Relaxed structures: Ge6TeSe5

In Ge6TeSe5, a fraction x of the Se atoms was replaced by S. Every composition used one cell of 12 atoms with 5 of these sites, and the atoms and the lattice relaxed.

Ge6TeSe5 (Cm), relaxed in PBEsol (GPAW):
{"group": "Cm", "cell": {"a": 7.028, "b": 11.875, "c": 6.856, "beta": 108.97}, "sites": [["Ge", "2a", 0.0051, 0.5, 0.4848], ["Ge", "2a", 0.4939, 0.5, 0.9994], ["Ge", "4b", 0.0023, 0.3255, 0.0069], ["Ge", "4b", 0.4912, 0.332, 0.4981], ["Se", "2a", 0.2847, 0.5, 0.2643], ["Se", "4b", 0.2842, 0.3339, 0.762], ["Se", "4b", 0.2845, 0.1638, 0.2602], ["Te", "2a", 0.2807, 0, 0.76]]}

Ge6TeSe5 (Cm), relaxed in rev-vdW-DF2 (CP2K):
{"group": "Cm", "cell": {"a": 7.435, "b": 12.114, "c": 6.996, "beta": 108.26}, "sites": [["Ge", "2a", 0.4859, 0.5, 0.9958], ["Ge", "2a", 0.4963, 0, 0.481], ["Ge", "4b", 0.4835, 0.3331, 0.496], ["Ge", "4b", 0.4938, 0.1751, 0.0046], ["Se", "2a", 0.2925, 0.5, 0.2672], ["Se", "4b", 0.2923, 0.3348, 0.7649], ["Se", "4b", 0.2935, 0.1653, 0.2629], ["Te", "2a", 0.288, 0, 0.7622]]}

Ge6TeSe3S2 (P1), relaxed in rev-vdW-DF2 (CP2K):
12
Lattice="-3.9763 -4.586 -3.5109 1.9755 5.7516 -3.5214 5.9807 -3.4625 0.0117" pbc="T T T"
Ge 3.925 -2.328 -6.907
S 1.984 -3.414 -5.624
Se 0.025 0.014 -5.554
Se 3.977 -0.032 -5.543
Ge -1.936 -1.282 -3.458
Ge 1.824 -1.132 -3.478
Ge 0.091 2.436 -3.469
Ge 0.018 -4.535 -3.381
Ge 4.045 2.239 -3.375
S -0.029 -2.26 -2.131
Te 3.995 -2.286 -2.011
Se 1.968 1.114 -2.044

Ge6TeSe2S3 (P1), relaxed in rev-vdW-DF2 (CP2K):
12
Lattice="-3.9498 -4.5563 -3.5006 1.9627 5.7118 -3.508 5.943 -3.4403 0.0092" pbc="T T T"
Ge 3.906 -2.244 -6.862
S 1.972 -3.374 -5.592
S 3.96 -0.043 -5.583
Se 0.031 0.007 -5.53
Ge 1.801 -1.129 -3.484
Ge 0.087 2.427 -3.47
Ge -1.972 -1.315 -3.425
Ge 4.006 2.229 -3.373
Ge 0.095 -4.55 -3.348
S -0.016 -2.253 -2.117
Te 3.962 -2.279 -2.006
Se 1.938 1.115 -2.037

Ge6TeSeS4 (Cm), relaxed in rev-vdW-DF2 (CP2K):
{"group": "Cm", "cell": {"a": 7.356, "b": 11.757, "c": 6.814, "beta": 108.45}, "sites": [["Ge", "2a", 0.0053, 0.5, 0.5283], ["Ge", "2a", 0.0176, 0, 0.0157], ["Ge", "4b", 0.0085, 0.3203, 0.9883], ["Ge", "4b", 0.0207, 0.1726, 0.4974], ["S", "4b", 0.2001, 0.3367, 0.7382], ["S", "4b", 0.2026, 0.1638, 0.236], ["Se", "2a", 0.2112, 0, 0.7343], ["Te", "2a", 0.2131, 0.5, 0.2387]]}

Ge6TeS5 (Cm), relaxed in rev-vdW-DF2 (CP2K):
{"group": "Cm", "cell": {"a": 7.282, "b": 11.695, "c": 6.756, "beta": 108.09}, "sites": [["Ge", "2a", 0.4804, 0.5, 0.9946], ["Ge", "2a", 0.4971, 0, 0.4703], ["Ge", "4b", 0.4764, 0.3332, 0.4958], ["Ge", "4b", 0.4942, 0.1802, 0.0088], ["S", "2a", 0.2944, 0.5, 0.2724], ["S", "4b", 0.2962, 0.3362, 0.7666], ["S", "4b", 0.2985, 0.1642, 0.2612], ["Te", "2a", 0.2866, 0, 0.7609]]}
